Relaxed structures from a DFT study of P on Zr's site in ZrSiO4 (I41/amd)

They can include metastable forms and reference structures, such as a clean host or a free molecule. Learned potentials proposed many of the starting structures, and made any amorphous part.

A periodic cell (O64PSi16Zr15, charge +1), relaxed in DD-RSH-CAM:
96
Lattice="6.6226 -6.6226 5.988 6.6226 6.6226 5.988 -6.6226 -6.6226 5.988" pbc="T T T"
O -1.256 -1.648 2.617
O 1.136 -1.648 2.572
Si -0.051 -1.648 3.682
Zr 3.312 1.649 3.727
O 3.249 -2.85 4.117
O 3.249 -0.446 4.117
O -0.059 -2.862 4.75
O -0.059 -0.434 4.75
Zr -0.007 -4.95 5.232
Si 3.262 -1.648 5.214
O 2.099 -4.969 5.649
O -4.523 -4.937 5.621
O -2.109 -4.932 5.636
O 4.518 -4.912 5.624
O 4.517 1.616 5.623
O 2.099 1.673 5.649
O 1.989 -1.648 6.239
O 4.377 -1.648 6.347
Si 3.321 -4.96 6.715
Si -3.325 -4.935 6.712
Zr -0.004 -1.647 6.66
Si 3.32 1.664 6.715
Zr 6.613 4.977 6.691
O 6.615 -5.798 7.084
O -0.025 -3.715 7.095
O 6.615 2.5 7.084
O -0.012 -6.132 7.152
O 6.804 -3.232 7.279
O 6.803 -0.065 7.28
P 7.102 -1.649 7.482
O 3.336 -6.166 7.811
O -3.332 -6.145 7.789
O 3.299 -3.754 7.79
O -3.335 -3.719 7.794
O 3.299 0.459 7.79
O 3.336 2.871 7.811
Zr 3.313 -1.648 8.123
Zr -3.327 -8.271 8.199
Zr 3.247 -8.27 8.246
Si -0.009 -4.907 8.192
Si 6.645 -4.682 8.229
Si 6.645 1.385 8.229
O -1.251 -8.27 8.622
O 1.161 -8.27 8.61
O -1.135 -1.648 8.649
O 1.247 -1.648 8.628
O 5.675 -1.648 8.595
O 7.938 -1.649 8.84
O 1.211 -4.854 9.249
O -1.226 -4.857 9.251
O 5.421 -4.772 9.273
O 7.836 -4.804 9.303
O 5.42 1.476 9.273
O 7.837 1.508 9.303
Si -0.046 -8.27 9.729
Zr 3.299 -4.935 9.711
Si 0.08 -1.648 9.738
Zr 3.299 1.64 9.711
Zr 9.935 1.678 9.716
Si 6.627 -1.648 9.904
O 3.363 -2.849 10.116
O 3.363 -0.446 10.116
O 3.139 -9.474 10.201
O 3.139 -7.067 10.201
O 9.992 -2.853 10.166
O 9.992 -0.442 10.166
O -0.014 -9.592 10.601
O -0.014 -6.948 10.601
O 0.024 -2.843 10.831
O 0.024 -0.451 10.83
O 6.614 -2.863 10.895
O 6.614 -0.433 10.895
Zr -0.001 -11.52 11.097
Zr -0.001 -5.019 11.096
Zr 6.615 -4.968 11.221
Si 3.319 -1.648 11.196
Si 9.961 -1.647 11.247
Si 3.086 -8.27 11.276
O 2.099 -4.981 11.61
O 4.514 -4.986 11.624
O 4.319 -8.27 12.323
O 2.091 -1.647 12.26
O 4.506 -1.647 12.296
O 8.739 -1.648 12.303
O 11.171 -1.647 12.307
O 1.811 -8.27 12.489
Si 3.298 -4.983 12.7
Zr 6.598 -1.648 12.808
O 6.598 -6.203 13.084
O 6.61 -3.785 13.14
O 3.287 -6.199 13.782
O 3.291 -3.773 13.777
Si 6.613 -5.011 14.179
Zr 3.5 -8.27 14.308
O 5.397 -5.06 15.239
O 7.833 -5.063 15.237

A periodic cell (O64PSi16Zr15, charge -1), relaxed in DD-RSH-CAM:
96
Lattice="6.6226 -6.6226 5.988 6.6226 6.6226 5.988 -6.6226 -6.6226 5.988" pbc="T T T"
O -1.234 -1.594 2.678
O 1.192 -1.599 2.691
Zr 3.35 1.641 3.746
Si -0.031 -1.621 3.754
O 3.248 -2.872 4.136
O 3.29 -0.461 4.146
O -0.062 -2.845 4.809
O -0.067 -0.404 4.811
Zr 0.006 -4.966 5.248
Si 3.22 -1.669 5.237
O -4.503 -4.988 5.645
O 4.505 1.653 5.649
O -2.091 -4.977 5.669
O 2.134 -4.978 5.665
O 4.563 -4.945 5.675
O 2.094 1.637 5.665
O 1.947 -1.638 6.227
O 4.348 -1.728 6.342
P 6.98 -2.151 6.446
Si -3.302 -4.983 6.737
Si 3.341 -4.976 6.743
Zr -0.029 -1.657 6.745
Si 3.31 1.644 6.732
Zr 6.632 4.968 6.755
O 6.845 -3.737 7.032
O 6.632 -6.117 7.133
O -0.008 -3.773 7.133
O 6.663 0.627 7.111
O 0.01 -6.185 7.184
O 6.616 3.012 7.266
O -3.301 -6.193 7.808
O 3.335 -6.189 7.815
O -3.316 -3.778 7.82
O 3.307 -3.782 7.825
O 3.304 0.452 7.823
O 3.321 2.86 7.795
Zr -3.325 -8.288 8.236
Zr 3.313 -8.288 8.221
Si 0.009 -4.957 8.242
Si 6.675 -4.92 8.216
Zr 3.424 -1.672 8.195
Si 6.634 1.72 8.242
O 1.208 -8.329 8.623
O 1.217 -1.683 8.633
O -1.217 -8.344 8.67
O -1.207 -1.684 8.673
O 7.947 -1.706 8.823
O 5.305 -1.684 8.878
O 5.441 -4.867 9.244
O -1.224 -4.932 9.279
O 1.241 -4.914 9.277
O 7.86 -4.934 9.293
O 5.426 1.669 9.331
O 7.835 1.7 9.341
Si 0.012 -8.2 9.696
Zr 3.289 -4.944 9.73
Si 0.03 -1.716 9.718
Si 6.633 -1.648 9.734
Zr 3.344 1.607 9.72
Zr 9.916 1.66 9.73
O 3.327 -9.528 10.122
O 3.23 -7.105 10.182
O 3.269 -2.898 10.192
O 9.996 -2.874 10.183
O 3.273 -0.433 10.192
O 9.991 -0.437 10.18
O 0.051 -6.927 10.602
O 0.015 -2.876 10.837
O 0.019 -0.473 10.78
O 6.655 -0.435 10.835
O 0.127 -9.411 10.866
O 6.649 -2.852 10.852
Zr 0.025 -11.712 11.167
Si 3.286 -8.347 11.204
Zr 6.627 -4.94 11.224
Si 3.307 -1.667 11.228
Si 9.96 -1.655 11.241
Zr 0.01 -5.022 11.299
O 2.128 -4.96 11.64
O 4.535 -4.993 11.644
O 2.008 -8.562 12.254
O 4.422 -8.285 12.331
O 2.109 -1.652 12.328
O 4.519 -1.665 12.307
O 8.747 -1.657 12.305
O 11.161 -1.638 12.318
Si 3.322 -4.994 12.721
Zr 6.625 -1.658 12.7
O 6.625 -3.765 13.143
O 6.598 -6.178 13.155
O 3.291 -6.204 13.799
O 3.326 -3.785 13.798
Si 6.622 -4.968 14.212
Zr 3.288 -8.305 14.298
O 7.826 -4.97 15.296
O 5.428 -4.947 15.309

A periodic cell (O64PSi16Zr15, charge -2, net moment 1 μB), relaxed in DD-RSH-CAM:
96
Lattice="6.6226 -6.6226 5.988 6.6226 6.6226 5.988 -6.6226 -6.6226 5.988" pbc="T T T"
O -1.251 -1.594 2.688
O 1.191 -1.596 2.684
Si -0.033 -1.623 3.741
Zr 3.35 1.644 3.747
O 3.281 -2.869 4.136
O 3.302 -0.453 4.149
O -0.059 -2.846 4.798
O -0.061 -0.405 4.794
Zr 0.003 -4.963 5.244
Si 3.243 -1.666 5.236
O -4.503 -4.973 5.641
O -2.095 -4.963 5.669
O 2.126 -4.974 5.666
O 4.547 -4.938 5.667
O 2.106 1.646 5.668
O 4.516 1.645 5.651
O 1.958 -1.648 6.212
O 4.35 -1.7 6.366
Si -3.308 -4.971 6.736
Si 3.336 -4.97 6.74
P 6.976 -2.009 6.736
Zr -0.015 -1.658 6.728
Si 3.322 1.646 6.735
Zr 6.623 4.981 6.743
O 6.627 -6.107 7.144
O -0.005 -3.76 7.134
O 6.827 -3.706 7.073
O 6.666 0.615 7.105
O 0.01 -6.164 7.163
O 6.616 3.011 7.258
O -3.316 -6.184 7.801
O 3.336 -6.183 7.816
O -3.306 -3.775 7.829
O 3.309 -3.778 7.825
O 3.322 0.451 7.819
O 3.321 2.862 7.803
Zr -3.314 -8.282 8.23
Zr 3.288 -8.284 8.23
Si 0.009 -4.955 8.233
Si 6.673 -4.911 8.218
Zr 3.423 -1.664 8.207
Si 6.633 1.725 8.233
O -1.231 -8.278 8.594
O 1.205 -8.284 8.578
O 1.229 -1.675 8.635
O -1.184 -1.676 8.66
O 5.322 -1.683 8.903
O 8.031 -1.671 8.997
O -1.221 -4.93 9.272
O 1.239 -4.916 9.27
O 5.438 -4.871 9.26
O 7.857 -4.926 9.308
O 5.422 1.665 9.322
O 7.834 1.686 9.336
Si -0.011 -8.298 9.679
Zr 3.29 -4.948 9.731
Si 0.042 -1.697 9.73
Zr 3.325 1.617 9.723
Zr 9.934 1.655 9.728
Si 6.642 -1.645 9.779
O 3.271 -9.514 10.151
O 3.216 -7.093 10.199
O 3.26 -2.897 10.189
O 10.053 -2.884 10.2
O 3.274 -0.433 10.188
O 10.045 -0.426 10.197
O 0.015 -9.687 10.463
O 0.027 -6.978 10.556
O 0.019 -2.885 10.823
O 0.02 -0.472 10.799
O 6.627 -2.86 10.882
O 6.621 -0.425 10.865
Zr 0.018 -11.599 11.135
Si 3.255 -8.329 11.24
Zr 6.629 -4.944 11.231
Si 3.299 -1.665 11.224
Si 9.973 -1.654 11.242
Zr 0.01 -5.079 11.256
O 2.122 -4.965 11.635
O 4.527 -4.992 11.644
O 4.451 -8.283 12.314
O 4.506 -1.666 12.296
O 8.749 -1.655 12.289
O 2.105 -1.65 12.325
O 11.156 -1.639 12.339
O 2.051 -8.483 12.385
Si 3.314 -4.993 12.719
Zr 6.616 -1.65 12.725
O 6.607 -6.189 13.109
O 6.623 -3.783 13.158
O 3.282 -6.205 13.792
O 3.318 -3.781 13.791
Si 6.622 -5.007 14.206
Zr 3.32 -8.296 14.311
O 5.393 -5.077 15.25
O 7.852 -5.086 15.247

A periodic cell (O64PSi16Zr15, charge -3), relaxed in DD-RSH-CAM:
96
Lattice="6.6226 -6.6226 5.988 6.6226 6.6226 5.988 -6.6226 -6.6226 5.988" pbc="T T T"
O -1.274 -1.617 2.699
O 1.175 -1.618 2.683
Si -0.048 -1.641 3.741
Zr 3.364 1.655 3.745
O 3.276 -2.867 4.128
O 3.289 -0.45 4.132
O -0.077 -2.867 4.792
O -0.075 -0.411 4.783
Zr -0.001 -5.017 5.219
Si 3.219 -1.659 5.221
O -4.518 -4.958 5.656
O -2.106 -4.964 5.662
O 2.134 -4.996 5.658
O 4.558 -4.895 5.68
O 4.526 1.615 5.666
O 2.115 1.665 5.654
O 1.911 -1.648 6.161
O 4.297 -1.671 6.368
Si -3.312 -4.968 6.736
Si 3.338 -4.965 6.74
Zr -0.029 -1.667 6.709
Si 3.319 1.653 6.735
Zr 6.606 4.968 6.732
O 0.007 -6.181 7.135
O -0.006 -3.777 7.122
O 6.77 -3.787 7.083
P 6.905 -2.055 7.063
O 6.679 0.586 7.124
O 6.616 -6.165 7.151
O 6.608 2.986 7.247
O -3.317 -6.188 7.79
O 3.337 -6.183 7.814
O -3.294 -3.783 7.842
O 3.298 -3.78 7.829
O 3.292 0.468 7.826
O 3.318 2.871 7.802
Zr -3.311 -8.284 8.221
Zr 3.269 -8.282 8.224
Si 0.009 -4.973 8.215
Si 6.658 -4.976 8.223
Zr 3.394 -1.651 8.207
Si 6.632 1.714 8.234
O 1.192 -8.291 8.545
O -1.235 -8.292 8.577
O -1.147 -1.681 8.638
O 1.238 -1.677 8.628
O 5.197 -1.602 8.97
O -1.218 -4.952 9.257
O 7.857 -4.957 9.298
O 1.237 -4.932 9.256
O 5.425 -4.919 9.262
O 5.411 1.668 9.312
O 7.837 1.685 9.331
O 8.331 -1.481 9.352
Si 6.726 -1.673 9.562
Si -0.013 -8.303 9.663
Zr 3.279 -4.953 9.731
Si 0.06 -1.696 9.729
Zr 3.307 1.627 9.731
Zr 9.954 1.647 9.732
O 3.214 -9.508 10.188
O 3.171 -7.095 10.227
O 3.22 -2.904 10.199
O 10.175 -2.902 10.218
O 3.198 -0.411 10.211
O 10.279 -0.369 10.244
O 0.031 -9.658 10.496
O 0.024 -6.975 10.532
O 0.025 -2.89 10.815
O 6.644 -2.874 10.757
O 0.032 -0.467 10.787
O 6.585 -0.448 10.782
Zr 0.011 -11.564 11.132
Zr 6.628 -4.929 11.202
Si 3.28 -1.661 11.218
Si 9.989 -1.633 11.207
Si 3.193 -8.323 11.291
Zr 0.009 -5.116 11.254
O 2.115 -4.974 11.644
O 4.522 -4.979 11.633
O 4.46 -8.278 12.294
O 2.099 -1.66 12.334
O 4.502 -1.67 12.271
O 8.754 -1.635 12.25
O 11.143 -1.657 12.36
O 2.069 -8.454 12.522
Zr 6.617 -1.649 12.619
Si 3.318 -4.983 12.717
O 6.609 -6.179 13.099
O 6.628 -3.769 13.107
O 3.32 -6.182 13.801
O 3.314 -3.771 13.782
Si 6.627 -4.982 14.178
Zr 3.39 -8.279 14.316
O 7.848 -5.051 15.231
O 5.406 -5.021 15.231

A periodic cell (O64PSi16Zr15, net moment 1 μB), relaxed in HSE06:
96
Lattice="6.6226 -6.6226 5.988 6.6226 6.6226 5.988 -6.6226 -6.6226 5.988" pbc="T T T"
O -1.22 -1.698 2.674
O 1.21 -1.704 2.668
Si 0 -1.685 3.748
Zr 3.267 1.695 3.721
O 3.308 -0.414 4.132
O 3.379 -2.857 4.178
O 0.027 -2.908 4.806
O 0.028 -0.467 4.824
Zr -0.022 -5.001 5.223
Si 3.344 -1.615 5.198
O -4.536 -4.965 5.648
O -2.107 -4.951 5.646
O 4.49 -4.978 5.649
O 2.065 -4.944 5.64
O 4.527 1.635 5.648
O 2.086 1.661 5.654
O 4.708 -1.438 6.226
O 2.224 -1.657 6.345
P 6.295 -1.159 6.299
Si -3.326 -4.955 6.724
Si 3.281 -4.948 6.725
Zr -0.032 -1.653 6.734
Si 3.301 1.657 6.729
Zr 6.594 4.988 6.755
O -0.017 -6.181 7.14
O 6.569 -3.846 7.114
O -0.003 -3.742 7.144
O 6.471 0.281 7.051
O 6.599 2.755 7.119
O 6.612 -6.258 7.211
O -3.333 -6.179 7.793
O 3.275 -6.165 7.803
O -3.322 -3.751 7.81
O 3.316 -3.729 7.803
O 3.301 0.442 7.81
O 3.305 2.876 7.8
Zr -3.336 -8.273 8.208
Zr 3.307 -8.275 8.228
Si -0.017 -4.961 8.201
Si 6.598 -4.979 8.229
Si 6.576 1.558 8.208
Zr 3.308 -1.643 8.316
O 1.21 -8.252 8.648
O -1.235 -8.243 8.615
O -1.253 -1.622 8.624
O 1.18 -1.621 8.647
O 5.286 -1.637 8.766
O 7.911 -1.636 8.83
O 7.81 1.532 9.239
O -1.223 -4.96 9.294
O 1.185 -4.966 9.301
O 5.389 -4.998 9.33
O 7.813 -4.968 9.321
O 5.373 1.586 9.272
Si -0.021 -8.358 9.658
Zr 3.315 -4.975 9.72
Si 6.587 -1.673 9.704
Si -0.053 -1.576 9.706
Zr 9.939 1.63 9.72
Zr 3.262 1.672 9.728
O 3.271 -9.481 10.136
O 3.303 -7.055 10.118
O 3.217 -2.881 10.174
O 9.969 -2.886 10.175
O 3.223 -0.431 10.177
O 9.965 -0.422 10.171
O -0.086 -9.483 10.776
O -0.071 -7.094 10.823
O 6.572 -2.885 10.815
O -0.039 -2.817 10.784
O 6.569 -0.459 10.826
O -0.037 -0.404 10.82
Zr -0.022 -4.803 11.136
Si 3.284 -8.259 11.225
Zr 6.603 -4.964 11.229
Si 3.256 -1.656 11.237
Si 9.928 -1.651 11.221
Zr -0.025 -11.53 11.297
O 4.482 -4.955 11.638
O 2.034 -4.999 11.652
O 4.548 -8.289 12.248
O 2.092 -8.183 12.305
O 2.049 -1.669 12.318
O 4.481 -1.657 12.297
O 8.705 -1.651 12.293
O 11.136 -1.662 12.32
Si 3.27 -4.962 12.719
Zr 6.602 -1.658 12.668
O 6.613 -6.171 13.135
O 6.597 -3.737 13.145
O 3.317 -6.165 13.801
O 3.262 -3.74 13.791
Zr 3.182 -8.264 14.187
Si 6.6 -4.957 14.221
O 5.378 -4.951 15.283
O 7.821 -4.934 15.286

A periodic cell (O64PSi16Zr15, net moment 1 μB), relaxed in HSE06:
96
Lattice="6.6226 -6.6226 5.988 6.6226 6.6226 5.988 -6.6226 -6.6226 5.988" pbc="T T T"
O 1.182 -1.657 2.647
O -1.251 -1.657 2.666
Si -0.032 -1.647 3.729
Zr 3.316 1.658 3.753
O 3.272 -0.421 4.146
O 3.288 -2.843 4.151
O -0.045 -2.862 4.804
O -0.045 -0.432 4.808
Si 3.286 -1.63 5.245
Zr 0.009 -4.941 5.257
O -4.506 -4.962 5.658
O -2.082 -4.921 5.665
O 2.104 -4.949 5.678
O 4.537 -4.933 5.668
O 4.546 1.649 5.666
O 2.111 1.691 5.675
O 2.008 -1.638 6.266
O 4.419 -1.609 6.361
Si -3.302 -4.928 6.742
Si 3.327 -4.949 6.748
Zr 0.001 -1.629 6.718
Si 3.333 1.686 6.747
Zr 6.623 5.009 6.736
O -0.011 -3.705 7.139
O 6.629 2.716 7.128
O 0.001 -6.136 7.166
O 6.62 -6.12 7.177
O 6.763 -3.643 7.187
P 7.052 -1.447 7.233
O 6.83 0.205 7.263
O 3.332 -6.167 7.829
O -3.299 -6.143 7.819
O -3.33 -3.701 7.815
O 3.313 -3.739 7.823
O 3.305 0.477 7.824
O 3.339 2.902 7.833
Zr -3.31 -8.256 8.231
Si 0.004 -4.91 8.226
Si 6.654 -4.885 8.237
Zr 3.355 -1.632 8.156
Zr 3.27 -8.255 8.256
Si 6.666 1.573 8.259
O -1.236 -8.237 8.645
O 1.192 -8.235 8.634
O 1.247 -1.623 8.643
O 5.484 -1.596 8.632
O -1.166 -1.623 8.677
O 7.823 -1.619 8.676
O -1.223 -4.865 9.286
O 1.231 -4.866 9.284
O 5.426 -4.9 9.314
O 7.851 -4.944 9.345
O 5.427 1.576 9.297
O 7.864 1.637 9.339
Zr 3.325 -4.923 9.733
Zr 3.301 1.658 9.74
Si -0.022 -8.239 9.754
Si 0.071 -1.609 9.756
Si 6.562 -1.642 9.82
Zr 9.969 1.699 9.75
O 3.188 -9.464 10.217
O 3.215 -7.033 10.2
O 3.359 -2.85 10.153
O 9.938 -2.84 10.164
O 3.351 -0.416 10.152
O 9.942 -0.429 10.166
O 0.016 -9.561 10.635
O 0.014 -6.926 10.663
O 6.634 -2.866 10.836
O 0.029 -2.831 10.826
O 0.029 -0.405 10.838
O 6.642 -0.423 10.85
Zr 0.02 -11.464 11.24
Zr 0.016 -4.975 11.152
Zr 6.629 -4.966 11.239
Si 3.324 -1.632 11.223
Si 3.179 -8.24 11.27
Si 9.942 -1.635 11.258
O 2.105 -4.952 11.648
O 4.535 -4.96 11.656
O 4.402 -8.254 12.338
O 2.106 -1.638 12.305
O 4.537 -1.632 12.306
O 8.721 -1.637 12.321
O 11.16 -1.642 12.317
O 1.931 -8.177 12.443
Si 3.316 -4.956 12.731
Zr 6.618 -1.634 12.792
O 6.616 -6.171 13.134
O 6.627 -3.742 13.16
O 3.302 -6.177 13.813
O 3.317 -3.739 13.806
Si 6.63 -4.964 14.231
Zr 3.455 -8.256 14.297
O 5.399 -5.001 15.282
O 7.859 -5.002 15.283

A periodic cell (O64PSi16Zr15, net moment 1 μB), relaxed in DD-RSH-CAM:
96
Lattice="6.6226 -6.6226 5.988 6.6226 6.6226 5.988 -6.6226 -6.6226 5.988" pbc="T T T"
O -1.205 -1.702 2.672
O 1.207 -1.706 2.665
Si 0.008 -1.69 3.749
Zr 3.265 1.698 3.72
O 3.296 -0.418 4.128
O 3.368 -2.846 4.175
O 0.041 -2.91 4.799
O 0.042 -0.479 4.822
Zr -0.022 -5.002 5.226
Si 3.325 -1.611 5.189
O -4.529 -4.961 5.649
O -2.116 -4.954 5.646
O 2.072 -4.947 5.64
O 4.514 1.64 5.646
O 4.479 -4.971 5.651
O 2.09 1.66 5.656
O 4.693 -1.415 6.199
P 6.244 -1.122 6.248
O 2.236 -1.657 6.351
Si -3.326 -4.955 6.725
Si 3.279 -4.947 6.726
Zr -0.021 -1.654 6.738
Si 3.298 1.657 6.729
Zr 6.593 4.99 6.758
O 6.441 0.28 7.03
O -0.016 -6.173 7.145
O 6.566 -3.89 7.12
O 0 -3.75 7.144
O 6.594 2.733 7.114
O 6.609 -6.274 7.218
O -3.333 -6.173 7.791
O 3.276 -6.159 7.8
O -3.323 -3.76 7.812
O 3.314 -3.739 7.809
O 3.298 0.45 7.812
O 3.303 2.869 7.798
Zr -3.336 -8.273 8.205
Zr 3.311 -8.276 8.227
Si -0.017 -4.958 8.203
Si 6.596 -5.006 8.236
Si 6.566 1.548 8.204
Zr 3.304 -1.643 8.332
O -1.228 -8.25 8.616
O -1.242 -1.621 8.628
O 1.205 -8.262 8.655
O 1.175 -1.621 8.658
O 5.279 -1.636 8.788
O 7.904 -1.633 8.835
O 7.795 1.521 9.231
O 1.178 -4.96 9.301
O 5.397 -5.01 9.335
O 7.804 -4.981 9.325
O -1.217 -4.948 9.293
O 5.374 1.573 9.268
Si -0.024 -8.353 9.655
Zr 3.317 -4.979 9.719
Si 6.586 -1.674 9.707
Si -0.055 -1.568 9.709
Zr 9.94 1.626 9.719
Zr 3.259 1.673 9.728
O 3.3 -9.476 10.131
O 3.327 -7.066 10.114
O 3.219 -2.874 10.178
O 9.955 -2.879 10.18
O 3.221 -0.44 10.18
O 9.957 -0.426 10.177
O -0.102 -9.439 10.807
O -0.091 -7.082 10.803
O 6.577 -2.879 10.819
O -0.038 -2.802 10.784
O 6.573 -0.47 10.832
O -0.038 -0.405 10.823
Zr -0.024 -4.788 11.129
Si 3.334 -8.263 11.217
Zr 6.603 -4.968 11.234
Si 3.257 -1.656 11.24
Si 9.923 -1.65 11.222
Zr -0.028 -11.524 11.311
O 4.472 -4.957 11.639
O 2.04 -4.996 11.652
O 4.595 -8.291 12.226
O 2.166 -8.194 12.301
O 2.056 -1.668 12.319
O 4.474 -1.657 12.297
O 8.711 -1.651 12.298
O 11.126 -1.662 12.319
Si 3.267 -4.962 12.72
Zr 6.603 -1.659 12.667
O 6.615 -6.161 13.142
O 6.596 -3.743 13.143
O 3.315 -6.155 13.803
O 3.261 -3.747 13.79
Zr 3.174 -8.264 14.176
Si 6.599 -4.952 14.222
O 5.386 -4.938 15.288
O 7.81 -4.919 15.29

A periodic cell (O64PSi16Zr15, charge -3), relaxed in r2SCAN:
96
Lattice="6.6226 -6.6226 5.988 6.6226 6.6226 5.988 -6.6226 -6.6226 5.988" pbc="T T T"
O -1.276 -1.621 2.704
O 1.196 -1.623 2.69
Si -0.04 -1.648 3.743
Zr 3.357 1.657 3.747
O 3.299 -2.877 4.137
O 3.31 -0.438 4.14
O -0.07 -2.887 4.788
O -0.068 -0.405 4.781
Zr 0 -5.031 5.213
Si 3.258 -1.658 5.229
O -4.535 -4.952 5.664
O -2.098 -4.957 5.664
O 2.12 -5.003 5.659
O 4.568 -4.884 5.689
O 4.536 1.617 5.673
O 2.1 1.666 5.656
O 1.939 -1.649 6.168
O 4.362 -1.666 6.369
Si -3.316 -4.961 6.736
Si 3.334 -4.965 6.739
Zr -0.028 -1.67 6.706
Si 3.316 1.654 6.736
Zr 6.606 4.961 6.739
O 0.004 -6.197 7.14
O -0.003 -3.77 7.125
O 6.755 -3.758 7.087
P 6.865 -2.008 7.064
O 6.68 0.517 7.126
O 6.611 -6.17 7.15
O 6.61 2.959 7.245
O -3.319 -6.194 7.786
O 3.339 -6.194 7.81
O -3.298 -3.764 7.838
O 3.283 -3.767 7.822
O 3.278 0.457 7.819
O 3.316 2.883 7.801
Zr -3.306 -8.283 8.225
Zr 3.265 -8.282 8.23
Si 0.008 -4.976 8.216
Si 6.651 -4.965 8.218
Zr 3.369 -1.651 8.199
Si 6.632 1.672 8.227
O -1.24 -8.292 8.586
O 1.198 -8.291 8.557
O -1.147 -1.69 8.636
O 1.244 -1.683 8.623
O 5.167 -1.585 8.979
O -1.227 -4.955 9.258
O 7.865 -4.955 9.288
O 1.243 -4.936 9.258
O 5.405 -4.913 9.254
O 8.346 -1.451 9.35
O 5.397 1.649 9.3
O 7.851 1.665 9.32
Si 6.726 -1.676 9.518
Si -0.014 -8.303 9.68
Zr 3.284 -4.956 9.73
Si 0.063 -1.706 9.731
Zr 3.305 1.632 9.729
Zr 9.954 1.647 9.732
O 3.202 -9.509 10.19
O 3.157 -7.075 10.228
O 3.206 -2.913 10.196
O 10.18 -2.913 10.222
O 3.173 -0.397 10.214
O 10.317 -0.355 10.253
O 0.032 -9.653 10.532
O 0.026 -6.975 10.558
O 6.649 -2.883 10.73
O 0.024 -2.914 10.814
O 0.033 -0.467 10.788
O 6.578 -0.445 10.763
Zr 0.007 -11.573 11.145
Zr 6.628 -4.924 11.196
Si 3.274 -1.66 11.213
Si 9.991 -1.63 11.205
Si 3.173 -8.313 11.295
Zr 0.008 -5.104 11.255
O 4.534 -4.977 11.636
O 2.103 -4.966 11.652
O 8.741 -1.629 12.243
O 4.464 -8.273 12.284
O 2.085 -1.664 12.332
O 4.511 -1.671 12.261
O 11.154 -1.667 12.36
O 2.043 -8.435 12.527
Zr 6.618 -1.65 12.609
Si 3.319 -4.98 12.718
O 6.61 -6.188 13.103
O 6.629 -3.751 13.11
O 3.326 -6.193 13.795
O 3.315 -3.758 13.782
Si 6.628 -4.977 14.178
Zr 3.402 -8.275 14.307
O 5.396 -5.011 15.228
O 7.858 -5.045 15.229

A periodic cell (O64PSi16Zr15, charge +1), relaxed in DD-RSH-CAM:
96
Lattice="6.6226 -6.6226 5.988 6.6226 6.6226 5.988 -6.6226 -6.6226 5.988" pbc="T T T"
O -1.221 -1.711 2.737
O 1.205 -1.711 2.738
Si -0.008 -1.707 3.806
Zr 3.293 1.657 3.756
O 3.492 -2.855 4.196
O 3.458 -0.443 4.165
O -0.009 -2.912 4.872
O -0.009 -0.519 4.915
Zr -0.008 -5.031 5.234
Si 3.583 -1.633 5.242
O -4.526 -4.98 5.684
O 4.509 -4.98 5.684
O -2.112 -4.943 5.661
O 2.096 -4.943 5.661
O 2.119 1.635 5.684
O 4.544 1.632 5.677
P 6.616 -1.175 5.991
O 5.034 -1.476 6.19
O 2.47 -1.662 6.389
Si -3.318 -4.957 6.757
Si 3.302 -4.957 6.757
Zr -0.01 -1.668 6.786
Si 3.33 1.642 6.761
Zr 6.615 4.957 6.812
O 6.616 0.161 6.97
O 6.615 -3.909 7.124
O 6.615 2.666 7.14
O 6.615 -6.29 7.233
O -0.008 -6.163 7.159
O -0.009 -3.728 7.157
O -3.311 -6.18 7.824
O 3.295 -6.18 7.823
O 3.331 2.857 7.837
O -3.368 -3.762 7.85
O 3.351 -3.761 7.85
O 3.326 0.444 7.853
Zr -3.329 -8.287 8.233
Zr 3.314 -8.286 8.234
Si -0.008 -4.94 8.213
Si 6.615 1.433 8.186
Si 6.614 -5.02 8.261
Zr 3.367 -1.657 8.364
O -1.227 -8.287 8.566
O 1.212 -8.288 8.565
O -1.206 -1.63 8.633
O 1.188 -1.63 8.633
O 5.29 -1.67 8.864
O 7.938 -1.67 8.864
O -1.209 -4.91 9.299
O 1.193 -4.91 9.299
O 5.413 1.485 9.262
O 7.817 1.485 9.262
O 5.411 -5.031 9.359
O 7.818 -5.031 9.359
Si -0.007 -8.276 9.551
Zr 3.314 -4.965 9.743
Si 6.614 -1.702 9.734
Si -0.008 -1.576 9.725
Zr 3.279 1.643 9.752
Zr 9.951 1.644 9.752
O 3.116 -9.478 10.185
O 3.15 -7.065 10.154
O 3.204 -2.881 10.21
O 10.025 -2.882 10.209
O 3.201 -0.446 10.212
O 10.028 -0.445 10.212
O -0.007 -6.966 10.617
O 6.615 -2.907 10.843
O -0.008 -2.792 10.812
O -0.008 -0.408 10.833
O -0.007 -9.226 10.861
O 6.615 -0.494 10.854
Zr -0.008 -4.775 11.148
Si 3.026 -8.255 11.23
Zr -0.009 -11.588 11.332
Zr 6.614 -4.982 11.264
Si 3.25 -1.665 11.27
Si 9.979 -1.665 11.269
O 2.063 -4.99 11.665
O 4.487 -4.988 11.672
O 1.575 -8.099 12.178
O 4.478 -1.668 12.307
O 8.751 -1.668 12.306
O 4.139 -8.285 12.377
O 2.058 -1.679 12.365
O 11.171 -1.679 12.364
Zr 6.615 -1.678 12.646
Si 3.277 -4.98 12.75
O 6.614 -6.187 13.19
O 6.615 -3.773 13.153
O 3.281 -6.179 13.84
O 3.276 -3.765 13.826
Si 6.615 -4.959 14.255
Zr 3.239 -8.279 14.354
O 5.41 -4.914 15.333
O 7.819 -4.915 15.333
